Relaxed structures: Zr2WGe2

In Zr2WGe2, one Zr atom in 12 was replaced by Nb, Hf or Ta. All runs used one cell of 30 atoms, in which the atoms and the lattice relaxed.

Nb substituting for Zr in Zr2WGe2 (P4/mbm), 1 in 12, relaxed in r2SCAN:
{"group": "Amm2", "cell": {"a": 11.416, "b": 9.642, "c": 9.606}, "sites": [["Ge", "2b", 0.5, 0, 0.1317], ["Ge", "2b", 0.5, 0, 0.8678], ["Ge", "4c", 0.1636, 0, 0.8656], ["Ge", "4c", 0.1656, 0, 0.1321], ["Ge", "4e", 0.5, 0.1324, 0.5004], ["Ge", "8f", 0.1654, 0.1312, 0.5014], ["Nb", "2a", 0, 0, 0.6717], ["W", "4e", 0.5, 0.2497, 0.25], ["W", "8f", 0.1614, 0.2495, 0.7502], ["Zr", "2a", 0, 0, 0.329], ["Zr", "4c", 0.3322, 0, 0.6729], ["Zr", "4c", 0.3327, 0, 0.3276], ["Zr", "4d", 0, 0.1737, 0.9996], ["Zr", "8f", 0.3317, 0.1731, 0.9993]]}

Nb substituting for Zr in Zr2WGe2 (P4/mbm), 1 in 12, relaxed in PBEsol:
{"group": "Amm2", "cell": {"a": 11.291, "b": 9.586, "c": 9.555}, "sites": [["Ge", "2b", 0.5, 0, 0.1319], ["Ge", "2b", 0.5, 0, 0.8676], ["Ge", "4c", 0.1636, 0, 0.8655], ["Ge", "4c", 0.1658, 0, 0.1323], ["Ge", "4e", 0.5, 0.1327, 0.5004], ["Ge", "8f", 0.1654, 0.1315, 0.5014], ["Nb", "2a", 0, 0, 0.6714], ["W", "4e", 0.5, 0.2497, 0.25], ["W", "8f", 0.1615, 0.2496, 0.7502], ["Zr", "2a", 0, 0, 0.3291], ["Zr", "4c", 0.3322, 0, 0.6726], ["Zr", "4c", 0.3327, 0, 0.3279], ["Zr", "4d", 0, 0.1732, 0.9998], ["Zr", "8f", 0.3317, 0.1727, 0.9993]]}

Hf substituting for Zr in Zr2WGe2 (P4/mbm), 1 in 12, relaxed in r2SCAN:
{"group": "Amm2", "cell": {"a": 11.459, "b": 9.634, "c": 9.633}, "sites": [["Ge", "2b", 0.5, 0, 0.1321], ["Ge", "2b", 0.5, 0, 0.8682], ["Ge", "4c", 0.166, 0, 0.8674], ["Ge", "4c", 0.1666, 0, 0.132], ["Ge", "4e", 0.5, 0.1322, 0.4999], ["Ge", "8f", 0.1663, 0.1317, 0.5003], ["Hf", "2a", 0, 0, 0.6734], ["W", "4e", 0.5, 0.25, 0.75], ["W", "8f", 0.1651, 0.2496, 0.7499], ["Zr", "2a", 0, 0, 0.3269], ["Zr", "4c", 0.3331, 0, 0.327], ["Zr", "4c", 0.3335, 0, 0.6732], ["Zr", "4d", 0, 0.1733, 0.0001], ["Zr", "8f", 0.3329, 0.1732, 0.9998]]}

Hf substituting for Zr in Zr2WGe2 (P4/mbm), 1 in 12, relaxed in PBEsol:
{"group": "Amm2", "cell": {"a": 11.337, "b": 9.58, "c": 9.579}, "sites": [["Ge", "2b", 0.5, 0, 0.1323], ["Ge", "2b", 0.5, 0, 0.8679], ["Ge", "4c", 0.1662, 0, 0.8673], ["Ge", "4c", 0.1666, 0, 0.1322], ["Ge", "4e", 0.5, 0.1324, 0.4999], ["Ge", "8f", 0.1664, 0.132, 0.5002], ["Hf", "2a", 0, 0, 0.673], ["W", "4e", 0.5, 0.25, 0.75], ["W", "8f", 0.1653, 0.2496, 0.7499], ["Zr", "2a", 0, 0, 0.3272], ["Zr", "4c", 0.3332, 0, 0.3273], ["Zr", "4c", 0.3335, 0, 0.6728], ["Zr", "4d", 0, 0.1729, 0.0001], ["Zr", "8f", 0.333, 0.1728, 0.9999]]}

Ta substituting for Zr in Zr2WGe2 (P4/mbm), 1 in 12, relaxed in r2SCAN:
{"group": "Amm2", "cell": {"a": 11.415, "b": 9.631, "c": 9.606}, "sites": [["Ge", "2b", 0.5, 0, 0.1317], ["Ge", "2b", 0.5, 0, 0.8679], ["Ge", "4c", 0.1638, 0, 0.8658], ["Ge", "4c", 0.1656, 0, 0.1324], ["Ge", "4e", 0.5, 0.1326, 0.5003], ["Ge", "8f", 0.1653, 0.131, 0.5011], ["Ta", "2a", 0, 0, 0.6725], ["W", "4e", 0.5, 0.2497, 0.25], ["W", "8f", 0.16, 0.2487, 0.7499], ["Zr", "2a", 0, 0, 0.3291], ["Zr", "4c", 0.3325, 0, 0.6729], ["Zr", "4c", 0.3327, 0, 0.3276], ["Zr", "4d", 0, 0.1736, 0.9997], ["Zr", "8f", 0.3315, 0.173, 0.9993]]}

Ta substituting for Zr in Zr2WGe2 (P4/mbm), 1 in 12, relaxed in PBEsol:
{"group": "Amm2", "cell": {"a": 11.293, "b": 9.577, "c": 9.556}, "sites": [["Ge", "2b", 0.5, 0, 0.1319], ["Ge", "2b", 0.5, 0, 0.8677], ["Ge", "4c", 0.164, 0, 0.8658], ["Ge", "4c", 0.1657, 0, 0.1326], ["Ge", "4e", 0.5, 0.1328, 0.5003], ["Ge", "8f", 0.1654, 0.1314, 0.501], ["Ta", "2a", 0, 0, 0.6722], ["W", "4e", 0.5, 0.2497, 0.25], ["W", "8f", 0.1604, 0.2488, 0.7499], ["Zr", "2a", 0, 0, 0.3292], ["Zr", "4c", 0.3325, 0, 0.6726], ["Zr", "4c", 0.3328, 0, 0.3279], ["Zr", "4d", 0, 0.1731, 0.9999], ["Zr", "8f", 0.3316, 0.1726, 0.9993]]}
